Relaxed structures: RbPb2Br5

In RbPb2Br5, one Pb atom in 8 was replaced by Ga, In or Bi. All runs used one cell of 32 atoms, in which the atoms and the lattice relaxed.

RbPb2Br5 (Fmmm), relaxed in r2SCAN:
{"group": "Fmmm", "cell": {"a": 11.99, "b": 11.992, "c": 14.845}, "sites": [["Br", "8e", 0.25, 0.25, 0], ["Br", "16m", 0, 0.1557, 0.3663], ["Br", "16n", 0.1557, 0, 0.1336], ["Pb", "8g", 0.1665, 0, 0.5], ["Pb", "8h", 0, 0.1665, 0], ["Rb", "8f", 0.25, 0.25, 0.25]]}

RbPb2Br5 (Fmmm), relaxed in PBEsol:
{"group": "Fmmm", "cell": {"a": 11.791, "b": 11.793, "c": 14.601}, "sites": [["Br", "8e", 0.25, 0.25, 0], ["Br", "16m", 0, 0.1535, 0.3661], ["Br", "16n", 0.1535, 0, 0.1338], ["Pb", "8g", 0.1621, 0, 0.5], ["Pb", "8h", 0, 0.1621, 0], ["Rb", "8f", 0.25, 0.25, 0.25]]}

RbPb2Br5 (Fmmm), relaxed in r2SCAN+rVV10:
{"group": "Fmmm", "cell": {"a": 11.873, "b": 11.875, "c": 14.405}, "sites": [["Br", "8e", 0.25, 0.25, 0], ["Br", "16m", 0, 0.1547, 0.3629], ["Br", "16n", 0.1547, 0, 0.1371], ["Pb", "8g", 0.1635, 0, 0.5], ["Pb", "8h", 0, 0.1636, 0], ["Rb", "8f", 0.25, 0.25, 0.25]]}

Ga substituting for Pb in RbPb2Br5 (Fmmm), 1 in 8, spin-polarized, relaxed in r2SCAN:
{"group": "Amm2", "cell": {"a": 11.948, "b": 14.822, "c": 12.064}, "sites": [["Br", "4c", 0.2359, 0, 0.51], ["Br", "4c", 0.2537, 0, 0.006], ["Br", "4d", 0, 0.1322, 0.091], ["Br", "4d", 0, 0.1327, 0.405], ["Br", "4e", 0.5, 0.1317, 0.592], ["Br", "4e", 0.5, 0.1343, 0.9058], ["Br", "8f", 0.1576, 0.1361, 0.7637], ["Br", "8f", 0.344, 0.1334, 0.2578], ["Ga", "2a", 0, 0, 0.5263], ["Pb", "2a", 0, 0, 0.8911], ["Pb", "2b", 0.5, 0, 0.0781], ["Pb", "2b", 0.5, 0, 0.4096], ["Pb", "4c", 0.1669, 0, 0.2331], ["Pb", "4c", 0.3305, 0, 0.7454], ["Rb", "8f", 0.2514, 0.2498, 0.508]]}

Ga substituting for Pb in RbPb2Br5 (Fmmm), 1 in 8, spin-polarized, relaxed in PBEsol:
{"group": "Amm2", "cell": {"a": 11.743, "b": 14.622, "c": 11.798}, "sites": [["Br", "4c", 0.2381, 0, 0.507], ["Br", "4c", 0.2526, 0, 0.004], ["Br", "4d", 0, 0.1321, 0.0954], ["Br", "4d", 0, 0.1336, 0.4056], ["Br", "4e", 0.5, 0.1325, 0.5952], ["Br", "4e", 0.5, 0.1343, 0.9042], ["Br", "8f", 0.155, 0.136, 0.7595], ["Br", "8f", 0.3462, 0.1338, 0.2557], ["Ga", "2a", 0, 0, 0.5359], ["Pb", "2a", 0, 0, 0.89], ["Pb", "2b", 0.5, 0, 0.0845], ["Pb", "2b", 0.5, 0, 0.409], ["Pb", "4c", 0.1633, 0, 0.2379], ["Pb", "4c", 0.3349, 0, 0.7484], ["Rb", "8f", 0.2512, 0.2498, 0.0061]]}

Ga substituting for Pb in RbPb2Br5 (Fmmm), 1 in 8, spin-polarized, relaxed in r2SCAN+rVV10:
{"group": "Amm2", "cell": {"a": 11.827, "b": 14.404, "c": 11.897}, "sites": [["Br", "4c", 0.238, 0, 0.5076], ["Br", "4c", 0.2526, 0, 0.0043], ["Br", "4d", 0, 0.1355, 0.0945], ["Br", "4d", 0, 0.1362, 0.4075], ["Br", "4e", 0.5, 0.1357, 0.5943], ["Br", "4e", 0.5, 0.1377, 0.9053], ["Br", "8f", 0.1557, 0.1392, 0.7603], ["Br", "8f", 0.3451, 0.1369, 0.2559], ["Ga", "2a", 0, 0, 0.5321], ["Pb", "2a", 0, 0, 0.8894], ["Pb", "2b", 0.5, 0, 0.0825], ["Pb", "2b", 0.5, 0, 0.4097], ["Pb", "4c", 0.1646, 0, 0.2362], ["Pb", "4c", 0.3333, 0, 0.7477], ["Rb", "8f", 0.2509, 0.2497, 0.5067]]}

In substituting for Pb in RbPb2Br5 (Fmmm), 1 in 8, spin-polarized, relaxed in r2SCAN:
{"group": "Amm2", "cell": {"a": 11.989, "b": 14.867, "c": 11.95}, "sites": [["Br", "4c", 0.2481, 0, 0.5032], ["Br", "4c", 0.2512, 0, 0.0027], ["Br", "4d", 0, 0.1323, 0.0942], ["Br", "4d", 0, 0.1338, 0.4112], ["Br", "4e", 0.5, 0.1335, 0.594], ["Br", "4e", 0.5, 0.134, 0.9059], ["Br", "8f", 0.1552, 0.1335, 0.754], ["Br", "8f", 0.344, 0.134, 0.2522], ["In", "2a", 0, 0, 0.5643], ["Pb", "2a", 0, 0, 0.9042], ["Pb", "2b", 0.5, 0, 0.0814], ["Pb", "2b", 0.5, 0, 0.4152], ["Pb", "4c", 0.1676, 0, 0.242], ["Pb", "4c", 0.3323, 0, 0.7467], ["Rb", "8f", 0.2506, 0.2499, 0.0026]]}

In substituting for Pb in RbPb2Br5 (Fmmm), 1 in 8, spin-polarized, relaxed in PBEsol:
{"group": "Amm2", "cell": {"a": 11.799, "b": 14.592, "c": 11.721}, "sites": [["Br", "4c", 0.2499, 0, 0.0002], ["Br", "4c", 0.2513, 0, 0.5002], ["Br", "4d", 0, 0.1322, 0.4117], ["Br", "4d", 0, 0.1334, 0.0991], ["Br", "4e", 0.5, 0.1342, 0.9037], ["Br", "4e", 0.5, 0.1345, 0.5968], ["Br", "8f", 0.1513, 0.1325, 0.7486], ["Br", "8f", 0.3461, 0.1349, 0.2496], ["In", "2a", 0, 0, 0.5821], ["Pb", "2a", 0, 0, 0.9077], ["Pb", "2b", 0.5, 0, 0.0878], ["Pb", "2b", 0.5, 0, 0.4126], ["Pb", "4c", 0.1633, 0, 0.2486], ["Pb", "4c", 0.3373, 0, 0.7483], ["Rb", "8f", 0.2501, 0.2498, 0]]}

In substituting for Pb in RbPb2Br5 (Fmmm), 1 in 8, spin-polarized, relaxed in r2SCAN+rVV10:
{"group": "Amm2", "cell": {"a": 11.874, "b": 14.41, "c": 11.816}, "sites": [["Br", "4c", 0.249, 0, 0.5017], ["Br", "4c", 0.2505, 0, 0.0014], ["Br", "4d", 0, 0.1361, 0.0966], ["Br", "4d", 0, 0.1363, 0.4114], ["Br", "4e", 0.5, 0.1373, 0.5954], ["Br", "4e", 0.5, 0.1374, 0.9049], ["Br", "8f", 0.1535, 0.1367, 0.7515], ["Br", "8f", 0.345, 0.1377, 0.251], ["In", "2a", 0, 0, 0.5718], ["Pb", "2a", 0, 0, 0.9039], ["Pb", "2b", 0.5, 0, 0.0854], ["Pb", "2b", 0.5, 0, 0.4133], ["Pb", "4c", 0.1647, 0, 0.2452], ["Pb", "4c", 0.3353, 0, 0.7482], ["Rb", "8f", 0.2502, 0.2497, 0.0016]]}

Bi substituting for Pb in RbPb2Br5 (Fmmm), 1 in 8, relaxed in r2SCAN:
{"group": "Amm2", "cell": {"a": 12.1, "b": 14.792, "c": 12.015}, "sites": [["Bi", "2a", 0, 0, 0.5759], ["Br", "4c", 0.2487, 0, 0.0001], ["Br", "4c", 0.2585, 0, 0.497], ["Br", "4d", 0, 0.1318, 0.4151], ["Br", "4d", 0, 0.1341, 0.0969], ["Br", "4e", 0.5, 0.133, 0.9071], ["Br", "4e", 0.5, 0.1349, 0.5995], ["Br", "8f", 0.1546, 0.1343, 0.7521], ["Br", "8f", 0.344, 0.1361, 0.2448], ["Pb", "2a", 0, 0, 0.9172], ["Pb", "2b", 0.5, 0, 0.085], ["Pb", "2b", 0.5, 0, 0.4248], ["Pb", "4c", 0.174, 0, 0.2425], ["Pb", "4c", 0.3311, 0, 0.7469], ["Rb", "8f", 0.2532, 0.2492, 0.4998]]}

Bi substituting for Pb in RbPb2Br5 (Fmmm), 1 in 8, relaxed in PBEsol:
{"group": "Amm2", "cell": {"a": 11.87, "b": 14.545, "c": 11.807}, "sites": [["Bi", "2a", 0, 0, 0.5801], ["Br", "4c", 0.2489, 0, 0.9996], ["Br", "4c", 0.2561, 0, 0.4971], ["Br", "4d", 0, 0.1322, 0.4124], ["Br", "4d", 0, 0.1344, 0.1], ["Br", "4e", 0.5, 0.1331, 0.9047], ["Br", "4e", 0.5, 0.1349, 0.6008], ["Br", "8f", 0.1518, 0.134, 0.7512], ["Br", "8f", 0.3457, 0.1365, 0.2448], ["Pb", "2a", 0, 0, 0.9133], ["Pb", "2b", 0.5, 0, 0.0904], ["Pb", "2b", 0.5, 0, 0.4201], ["Pb", "4c", 0.1687, 0, 0.2441], ["Pb", "4c", 0.336, 0, 0.7484], ["Rb", "8f", 0.2529, 0.2493, 0.4994]]}

Bi substituting for Pb in RbPb2Br5 (Fmmm), 1 in 8, relaxed in r2SCAN+rVV10:
{"group": "Amm2", "cell": {"a": 11.963, "b": 14.344, "c": 11.889}, "sites": [["Bi", "2a", 0, 0, 0.5778], ["Br", "4c", 0.2489, 0, 0.9998], ["Br", "4c", 0.2576, 0, 0.4968], ["Br", "4d", 0, 0.1352, 0.413], ["Br", "4d", 0, 0.1376, 0.0982], ["Br", "4e", 0.5, 0.1364, 0.906], ["Br", "4e", 0.5, 0.1382, 0.6001], ["Br", "8f", 0.1532, 0.1376, 0.7517], ["Br", "8f", 0.3451, 0.1394, 0.2452], ["Pb", "2a", 0, 0, 0.9139], ["Pb", "2b", 0.5, 0, 0.0888], ["Pb", "2b", 0.5, 0, 0.4214], ["Pb", "4c", 0.1704, 0, 0.2439], ["Pb", "4c", 0.3345, 0, 0.7483], ["Rb", "8f", 0.2525, 0.2491, 0.4997]]}
